Relaxed structures: MoIr7

In MoIr7, one Ir atom in 28 (next to 12 Ir) was replaced by Co, Pd or Ag. All runs used one cell of 32 atoms, in which the atoms and the lattice relaxed.

MoIr7 (Fm-3m), relaxed in PBEsol:
{"group": "Fm-3m", "cell": {"a": 7.676}, "sites": [["Ir", "4b", 0, 0, 0.5], ["Ir", "24d", 0, 0.25, 0.25], ["Mo", "4a", 0, 0, 0]]}

Co substituting for Ir (next to 12 Ir) in MoIr7 (Fm-3m), 1 in 28, spin-polarized, relaxed in PBEsol:
{"group": "Pm-3m", "cell": {"a": 7.658}, "sites": [["Co", "1b", 0.5, 0.5, 0.5], ["Ir", "3d", 0, 0, 0.5], ["Ir", "12i", 0, 0.2503, 0.2503], ["Ir", "12j", 0.2514, 0.2514, 0.5], ["Mo", "1a", 0, 0, 0], ["Mo", "3c", 0, 0.5, 0.5]]}

Co substituting for Ir (next to 12 Ir) in MoIr7 (Fm-3m), 1 in 28, spin-polarized, relaxed in r2SCAN:
{"group": "Pm-3m", "cell": {"a": 7.693}, "sites": [["Co", "1b", 0.5, 0.5, 0.5], ["Ir", "3d", 0, 0, 0.5], ["Ir", "12i", 0, 0.2503, 0.2503], ["Ir", "12j", 0.2507, 0.2507, 0.5], ["Mo", "1a", 0, 0, 0], ["Mo", "3c", 0, 0.5, 0.5]]}

Pd substituting for Ir (next to 12 Ir) in MoIr7 (Fm-3m), 1 in 28, relaxed in PBEsol:
{"group": "Pm-3m", "cell": {"a": 7.679}, "sites": [["Ir", "3d", 0, 0, 0.5], ["Ir", "12i", 0, 0.25, 0.25], ["Ir", "12j", 0.248, 0.248, 0.5], ["Mo", "1a", 0, 0, 0], ["Mo", "3c", 0, 0.5, 0.5], ["Pd", "1b", 0.5, 0.5, 0.5]]}

Pd substituting for Ir (next to 12 Ir) in MoIr7 (Fm-3m), 1 in 28, relaxed in r2SCAN:
{"group": "Pm-3m", "cell": {"a": 7.71}, "sites": [["Ir", "3d", 0, 0, 0.5], ["Ir", "12i", 0, 0.25, 0.25], ["Ir", "12j", 0.2478, 0.2478, 0.5], ["Mo", "1a", 0, 0, 0], ["Mo", "3c", 0, 0.5, 0.5], ["Pd", "1b", 0.5, 0.5, 0.5]]}

Ag substituting for Ir (next to 12 Ir) in MoIr7 (Fm-3m), 1 in 28, relaxed in PBEsol:
{"group": "Pm-3m", "cell": {"a": 7.689}, "sites": [["Ag", "1b", 0.5, 0.5, 0.5], ["Ir", "3d", 0, 0, 0.5], ["Ir", "12i", 0, 0.2499, 0.2499], ["Ir", "12j", 0.246, 0.246, 0.5], ["Mo", "1a", 0, 0, 0], ["Mo", "3c", 0, 0.5, 0.5]]}

Ag substituting for Ir (next to 12 Ir) in MoIr7 (Fm-3m), 1 in 28, relaxed in r2SCAN:
{"group": "Pm-3m", "cell": {"a": 7.721}, "sites": [["Ag", "1b", 0.5, 0.5, 0.5], ["Ir", "3d", 0, 0, 0.5], ["Ir", "12i", 0, 0.2499, 0.2499], ["Ir", "12j", 0.2457, 0.2457, 0.5], ["Mo", "1a", 0, 0, 0], ["Mo", "3c", 0, 0.5, 0.5]]}
